Relaxed structures: ScRuFe2C

One point defect at a time was put into ScRuFe2C: Fe vacancy; Ru-on-Fe antisite; Ru vacancy. The perfect cell has 30 atoms. Its lattice was held, and the atoms relaxed.

ScRuFe2C (P4/mmm), spin-polarized, relaxed in r2SCAN:
{"group": "P4/mmm", "cell": {"a": 3.859, "c": 4.124}, "sites": [["C", "1d", 0.5, 0.5, 0.5], ["Fe", "2e", 0, 0.5, 0.5], ["Ru", "1c", 0.5, 0.5, 0], ["Sc", "1a", 0, 0, 0]]}

ScRuFe2C (P4/mmm), spin-polarized, relaxed in PBEsol:
{"group": "P4/mmm", "cell": {"a": 3.789, "c": 4.029}, "sites": [["C", "1d", 0.5, 0.5, 0.5], ["Fe", "2e", 0, 0.5, 0.5], ["Ru", "1c", 0.5, 0.5, 0], ["Sc", "1a", 0, 0, 0]]}

A neutral Fe vacancy in ScRuFe2C (P4/mmm), 30-atom cell, spin-polarized, relaxed in r2SCAN:
{"group": "C2/m", "cell": {"a": 11.295, "b": 7.718, "c": 9.105, "beta": 111.82}, "sites": [["C", "2a", 0, 0, 0], ["C", "2b", 0, 0.5, 0], ["C", "4i", 0.1539, 0.5, 0.6522], ["C", "4i", 0.1675, 0, 0.6642], ["Fe", "2c", 0, 0, 0.5], ["Fe", "4g", 0, 0.2499, 0], ["Fe", "4i", 0.1625, 0.5, 0.1711], ["Fe", "4i", 0.163, 0, 0.1724], ["Fe", "8j", 0.187, 0.254, 0.6804], ["Ru", "4i", 0.0846, 0, 0.8307], ["Ru", "4i", 0.0937, 0.5, 0.8384], ["Ru", "4i", 0.2415, 0, 0.4903], ["Sc", "4e", 0.25, 0.25, 0], ["Sc", "8j", 0.0719, 0.2665, 0.3468]]}

A neutral Fe vacancy in ScRuFe2C (P4/mmm), 30-atom cell, spin-polarized, relaxed in PBEsol:
{"group": "C2/m", "cell": {"a": 11.061, "b": 7.577, "c": 8.904, "beta": 111.58}, "sites": [["C", "2a", 0, 0, 0], ["C", "2b", 0, 0.5, 0], ["C", "4i", 0.1569, 0.5, 0.6551], ["C", "4i", 0.1671, 0, 0.6654], ["Fe", "2c", 0, 0, 0.5], ["Fe", "4g", 0, 0.2507, 0], ["Fe", "4i", 0.1632, 0.5, 0.1703], ["Fe", "4i", 0.1643, 0, 0.1735], ["Fe", "8j", 0.1834, 0.2499, 0.6788], ["Ru", "4i", 0.0816, 0, 0.8298], ["Ru", "4i", 0.0928, 0.5, 0.8382], ["Ru", "4i", 0.2405, 0, 0.4898], ["Sc", "4e", 0.25, 0.25, 0], ["Sc", "8j", 0.0734, 0.2644, 0.3481]]}

A neutral Ru-on-Fe antisite in ScRuFe2C (P4/mmm), 30-atom cell, spin-polarized, relaxed in r2SCAN:
{"group": "C2/m", "cell": {"a": 11.295, "b": 7.718, "c": 9.105, "beta": 111.82}, "sites": [["C", "2a", 0, 0, 0], ["C", "2b", 0, 0.5, 0], ["C", "4i", 0.1666, 0, 0.6669], ["C", "4i", 0.1742, 0.5, 0.6741], ["Fe", "2c", 0, 0, 0.5], ["Fe", "4g", 0, 0.2501, 0], ["Fe", "4i", 0.1646, 0, 0.1632], ["Fe", "4i", 0.1677, 0.5, 0.1674], ["Fe", "8j", 0.165, 0.2484, 0.6662], ["Ru", "2d", 0, 0.5, 0.5], ["Ru", "4i", 0.0811, 0, 0.831], ["Ru", "4i", 0.0851, 0.5, 0.8367], ["Ru", "4i", 0.245, 0, 0.4957], ["Sc", "4e", 0.25, 0.25, 0], ["Sc", "8j", 0.0843, 0.2558, 0.3324]]}

A neutral Ru-on-Fe antisite in ScRuFe2C (P4/mmm), 30-atom cell, spin-polarized, relaxed in PBEsol (doubtful):
{"group": "C2/m", "cell": {"a": 11.061, "b": 7.577, "c": 8.904, "beta": 111.58}, "sites": [["C", "2a", 0, 0, 0], ["C", "2b", 0, 0.5, 0], ["C", "4i", 0.1664, 0, 0.6667], ["C", "4i", 0.1753, 0.5, 0.6748], ["Fe", "2c", 0, 0, 0.5], ["Fe", "4g", 0, 0.2507, 0], ["Fe", "4i", 0.1632, 0, 0.1634], ["Fe", "4i", 0.1659, 0.5, 0.1682], ["Fe", "8j", 0.1704, 0.2487, 0.6699], ["Ru", "2d", 0, 0.5, 0.5], ["Ru", "4i", 0.0838, 0, 0.8344], ["Ru", "4i", 0.0862, 0.5, 0.8363], ["Ru", "4i", 0.2477, 0, 0.4982], ["Sc", "4e", 0.25, 0.25, 0], ["Sc", "8j", 0.0817, 0.2498, 0.3338]]}

A neutral Ru vacancy in ScRuFe2C (P4/mmm), 30-atom cell, spin-polarized, relaxed in r2SCAN:
{"group": "C2/m", "cell": {"a": 11.295, "b": 7.718, "c": 9.105, "beta": 111.82}, "sites": [["C", "4i", 0.0718, 0.5, 0.3432], ["C", "4i", 0.0873, 0, 0.3342], ["C", "4i", 0.2476, 0.5, 0.0044], ["Fe", "4e", 0.25, 0.25, 0], ["Fe", "4i", 0.0761, 0.5, 0.8456], ["Fe", "4i", 0.0801, 0, 0.8315], ["Fe", "4i", 0.2488, 0.5, 0.489], ["Fe", "8j", 0.1042, 0.2524, 0.3404], ["Ru", "2c", 0, 0, 0.5], ["Ru", "4i", 0.1752, 0, 0.1708], ["Ru", "4i", 0.1777, 0.5, 0.1796], ["Sc", "4g", 0, 0.2516, 0], ["Sc", "8j", 0.1452, 0.272, 0.6586]]}

A neutral Ru vacancy in ScRuFe2C (P4/mmm), 30-atom cell, spin-polarized, relaxed in PBEsol:
{"group": "C2/m", "cell": {"a": 11.061, "b": 7.577, "c": 8.904, "beta": 111.58}, "sites": [["C", "4i", 0.0737, 0.5, 0.3544], ["C", "4i", 0.0855, 0, 0.3321], ["C", "4i", 0.2456, 0.5, 0.0059], ["Fe", "4e", 0.25, 0.25, 0], ["Fe", "4i", 0.0769, 0.5, 0.8378], ["Fe", "4i", 0.083, 0, 0.831], ["Fe", "4i", 0.2465, 0, 0.5069], ["Fe", "8j", 0.0929, 0.2511, 0.3307], ["Ru", "2c", 0, 0, 0.5], ["Ru", "4i", 0.1717, 0, 0.1657], ["Ru", "4i", 0.1741, 0.5, 0.1828], ["Sc", "4g", 0, 0.255, 0], ["Sc", "8j", 0.1496, 0.2725, 0.6548]]}
